Relaxed structures: Al2PSb

Biaxial strain was applied to Al2PSb in the (0001) plane. Positive strain is tensile. Indices refer to the conventional cell of the ordered crystal (P3m1). The atoms and the rest of the lattice relaxed, so that the only stress is the imposed one.

Al2PSb (P3m1), relaxed in HSE06 (VASP):
{"group": "P3m1", "cell": {"a": 4.097, "c": 6.775}, "sites": [["Al", "1a", 0, 0, 0.5256], ["Al", "1c", "2/3", "1/3", 0.9772], ["P", "1a", 0, 0, 0.8767], ["Sb", "1c", "2/3", "1/3", 0.3705]]}

Al2PSb (P3m1), relaxed in SCAN0 (VASP):
{"group": "P3m1", "cell": {"a": 4.078, "c": 6.752}, "sites": [["Al", "1a", 0, 0, 0.5255], ["Al", "1c", "2/3", "1/3", 0.9774], ["P", "1a", 0, 0, 0.8768], ["Sb", "1c", "2/3", "1/3", 0.3702]]}

Al2PSb (P3m1), +1% biaxial strain in the (0001) plane, relaxed in r2SCAN (VASP):
{"group": "P3m1", "cell": {"a": 4.142, "c": 6.761}, "sites": [["Al", "1a", 0, 0, 0.5248], ["Al", "1c", "2/3", "1/3", 0.9765], ["P", "1a", 0, 0, 0.877], ["Sb", "1c", "2/3", "1/3", 0.3717]]}

Al2PSb (P3m1), +1% biaxial strain in the (0001) plane, relaxed in PBEsol (Quantum ESPRESSO):
{"group": "P3m1", "cell": {"a": 4.13, "c": 6.729}, "sites": [["Al", "1a", 0, 0, 0.5245], ["Al", "1c", "2/3", "1/3", 0.976], ["P", "1a", 0, 0, 0.8782], ["Sb", "1c", "2/3", "1/3", 0.3714]]}

Al2PSb (P3m1), +1% biaxial strain in the (0001) plane, relaxed in HSE06 (VASP):
{"group": "P3m1", "cell": {"a": 4.138, "c": 6.746}, "sites": [["Al", "1a", 0, 0, 0.5243], ["Al", "1c", "2/3", "1/3", 0.9765], ["P", "1a", 0, 0, 0.8773], ["Sb", "1c", "2/3", "1/3", 0.3719]]}

Al2PSb (P3m1), +1% biaxial strain in the (0001) plane, relaxed in SCAN0 (VASP):
{"group": "P3m1", "cell": {"a": 4.118, "c": 6.721}, "sites": [["Al", "1a", 0, 0, 0.5244], ["Al", "1c", "2/3", "1/3", 0.9767], ["P", "1a", 0, 0, 0.8774], ["Sb", "1c", "2/3", "1/3", 0.3716]]}

Al2PSb (P3m1), +2% biaxial strain in the (0001) plane, relaxed in r2SCAN (VASP):
{"group": "P3m1", "cell": {"a": 4.183, "c": 6.734}, "sites": [["Al", "1a", 0, 0, 0.5236], ["Al", "1c", "2/3", "1/3", 0.9759], ["P", "1a", 0, 0, 0.8775], ["Sb", "1c", "2/3", "1/3", 0.373]]}

Al2PSb (P3m1), +2% biaxial strain in the (0001) plane, relaxed in PBEsol (Quantum ESPRESSO):
{"group": "P3m1", "cell": {"a": 4.171, "c": 6.698}, "sites": [["Al", "1a", 0, 0, 0.5232], ["Al", "1c", "2/3", "1/3", 0.9751], ["P", "1a", 0, 0, 0.8788], ["Sb", "1c", "2/3", "1/3", 0.3728]]}

Al2PSb (P3m1), +2% biaxial strain in the (0001) plane, relaxed in HSE06 (VASP):
{"group": "P3m1", "cell": {"a": 4.179, "c": 6.717}, "sites": [["Al", "1a", 0, 0, 0.5231], ["Al", "1c", "2/3", "1/3", 0.9758], ["P", "1a", 0, 0, 0.8778], ["Sb", "1c", "2/3", "1/3", 0.3733]]}

Al2PSb (P3m1), +2% biaxial strain in the (0001) plane, relaxed in SCAN0 (VASP):
{"group": "P3m1", "cell": {"a": 4.159, "c": 6.694}, "sites": [["Al", "1a", 0, 0, 0.5232], ["Al", "1c", "2/3", "1/3", 0.976], ["P", "1a", 0, 0, 0.8779], ["Sb", "1c", "2/3", "1/3", 0.3729]]}

Al2PSb (P3m1), +3% biaxial strain in the (0001) plane, relaxed in r2SCAN (VASP):
{"group": "P3m1", "cell": {"a": 4.224, "c": 6.708}, "sites": [["Al", "1a", 0, 0, 0.5224], ["Al", "1c", "2/3", "1/3", 0.9754], ["P", "1a", 0, 0, 0.8779], ["Sb", "1c", "2/3", "1/3", 0.3743]]}

Al2PSb (P3m1), +3% biaxial strain in the (0001) plane, relaxed in PBEsol (Quantum ESPRESSO):
{"group": "P3m1", "cell": {"a": 4.212, "c": 6.668}, "sites": [["Al", "1a", 0, 0, 0.522], ["Al", "1c", "2/3", "1/3", 0.9743], ["P", "1a", 0, 0, 0.8794], ["Sb", "1c", "2/3", "1/3", 0.3742]]}

Al2PSb (P3m1), +3% biaxial strain in the (0001) plane, relaxed in HSE06 (VASP):
{"group": "P3m1", "cell": {"a": 4.22, "c": 6.69}, "sites": [["Al", "1a", 0, 0, 0.522], ["Al", "1c", "2/3", "1/3", 0.9752], ["P", "1a", 0, 0, 0.8783], ["Sb", "1c", "2/3", "1/3", 0.3746]]}

Al2PSb (P3m1), +3% biaxial strain in the (0001) plane, relaxed in SCAN0 (VASP):
{"group": "P3m1", "cell": {"a": 4.199, "c": 6.667}, "sites": [["Al", "1a", 0, 0, 0.5221], ["Al", "1c", "2/3", "1/3", 0.9754], ["P", "1a", 0, 0, 0.8783], ["Sb", "1c", "2/3", "1/3", 0.3742]]}

Al2PSb (P3m1), +3% biaxial strain in the (0001) plane, other dimensions held, relaxed in r2SCAN (VASP):
{"group": "P3m1", "cell": {"a": 4.224, "c": 6.79}, "sites": [["Al", "1a", 0, 0, 0.523], ["Al", "1c", "2/3", "1/3", 0.9765], ["P", "1a", 0, 0, 0.8766], ["Sb", "1c", "2/3", "1/3", 0.3738]]}

Al2PSb (P3m1), +3% biaxial strain in the (0001) plane, other dimensions held, relaxed in PBEsol (Quantum ESPRESSO):
{"group": "P3m1", "cell": {"a": 4.212, "c": 6.761}, "sites": [["Al", "1a", 0, 0, 0.5228], ["Al", "1c", "2/3", "1/3", 0.9759], ["P", "1a", 0, 0, 0.8777], ["Sb", "1c", "2/3", "1/3", 0.3736]]}

Al2PSb (P3m1), +3% biaxial strain in the (0001) plane, other dimensions held, relaxed in HSE06 (VASP):
{"group": "P3m1", "cell": {"a": 4.22, "c": 6.776}, "sites": [["Al", "1a", 0, 0, 0.5227], ["Al", "1c", "2/3", "1/3", 0.9764], ["P", "1a", 0, 0, 0.8769], ["Sb", "1c", "2/3", "1/3", 0.374]]}

Al2PSb (P3m1), +3% biaxial strain in the (0001) plane, other dimensions held, relaxed in SCAN0 (VASP):
{"group": "P3m1", "cell": {"a": 4.199, "c": 6.753}, "sites": [["Al", "1a", 0, 0, 0.5228], ["Al", "1c", "2/3", "1/3", 0.9766], ["P", "1a", 0, 0, 0.8771], ["Sb", "1c", "2/3", "1/3", 0.3736]]}
